Monoclinic CrGaNb2O8 from first principles

This crystal was built from GaVO4 (Cmcm) by replacing 50% of the Ga by Al in an ordered pattern, then replacing Al by Cr, then replacing V by Nb.

Our DFT code relaxed the cell in HSE06, with our DFT code's soft PAW datasets, plane waves to 420 eV, Gaussian smearing of 0.02 eV, and energies, forces and stresses corrected to twice the k-points along each axis by r2SCAN's change. That geometry also served for PBEsol+U (VASP; U = 3.1 eV on V d, U = 3.7 eV on Cr d). A copy was also relaxed with r2SCAN (our DFT code).

Computing times, on virtual CPUs of a shared AMD EPYC server
Method | k-points | One run
HSE06 (our DFT code) | 4×4×3 | 58 s on 2 CPUs
r2SCAN (our DFT code) | 6×6×4 | 91 s on 1 CPU
PBEsol+U (VASP) | 6×6×4 | not given
B3PW91 (VASP) | 3×3×3 | not given
PBEsol+DMFT (w2dynamics) | 8×8×6 | not given
One run is the wall time to compute the 12-atom cell from scratch, at fixed geometry with those k-points, plus any analysis of its bands, orbitals and charges, which differs between methods. Semilocal runs correct the energies, forces and stresses of HSE06 (our DFT code) for a coarse k-mesh, and a single run's time leaves them out. DMFT's k-points and times are for primitive cells, which can have fewer atoms, and one run covers its bands and all the iterations of its loop.

The HSE06 k-mesh is coarse, which can put its gap about 0.05 eV off. Bulk CrGaNb2O8 was computed with parallel spins. At its relaxed geometry under PBEsol, the lower of two antiparallel starts ends within 15 meV per magnetic atom, so the true order is left open.

The crystal is monoclinic, C2/m (No. 12), with a = 8.703 Å, b = 5.717 Å, c = 6.088 Å, β = 90.3°. Its sites are O 4i (0.224, 0, 0.482), 4i (0.222, 0, 0.022), 8j (0.020, 0.231, 0.749); Nb 4i (0.349, 0, 0.252); Cr 2c (0, 0, 1/2); Ga 2a (0, 0, 0). Nb has 4 O at 1.78 to 1.92 Å; Cr has 6 O at 1.95 to 2.02 Å; Ga has 6 O at 1.93 to 2.03 Å.

At 0 K, HSE06 finds no imaginary vibration at the zone centre.

Band gap (eV): HSE06 gives 4.54, r2SCAN gives 2.70, PBEsol+U gives 3.07
Formation energy (eV/atom): HSE06 gives −2.389, r2SCAN gives −2.508
Spin moment per atom (μB): HSE06 gives 0.25, r2SCAN gives 0.25, PBEsol+U gives 0.25
Volume per atom (Å³): HSE06 gives 12.62, r2SCAN gives 12.53

PBEsol in our DFT code disagrees on the band gap, giving 1.40 eV. Dynamical mean-field theory (PBEsol+DMFT in w2dynamics; U = 5.7 eV and J = 0.7 eV on Cr d; a static U of 8 eV on O p) describes the paramagnet at 600 K. Such results depend on U and J, and a gap is typically 0.6 eV off. The paramagnet is an insulator, whose states are 79% Cr d just below the gap and 37% just above. It has a gap of about 2.4 eV and unscreened d moments of up to 2.9 μB.